Relaxed structures: ZrC

In ZrC, a fraction x of the Zr atoms was replaced by Nb. Every composition used one cell of 8 atoms with 4 of these sites, and the atoms and the lattice relaxed.

Zr3NbC4 (Pm-3m), relaxed in LDA (GPAW):
{"group": "Pm-3m", "cell": {"a": 4.573}, "sites": [["C", "1b", 0.5, 0.5, 0.5], ["C", "3d", 0, 0, 0.5], ["Nb", "1a", 0, 0, 0], ["Zr", "3c", 0, 0.5, 0.5]]}

ZrNbC2 (P4/mmm), relaxed in LDA (GPAW):
{"group": "P4/mmm", "cell": {"a": 3.199, "c": 4.505}, "sites": [["C", "1b", 0, 0, 0.5], ["C", "1c", 0.5, 0.5, 0], ["Nb", "1a", 0, 0, 0], ["Zr", "1d", 0.5, 0.5, 0.5]]}

ZrNb3C4 (Pm-3m), relaxed in LDA (GPAW):
{"group": "Pm-3m", "cell": {"a": 4.465}, "sites": [["C", "1a", 0, 0, 0], ["C", "3c", 0, 0.5, 0.5], ["Nb", "3d", 0, 0, 0.5], ["Zr", "1b", 0.5, 0.5, 0.5]]}
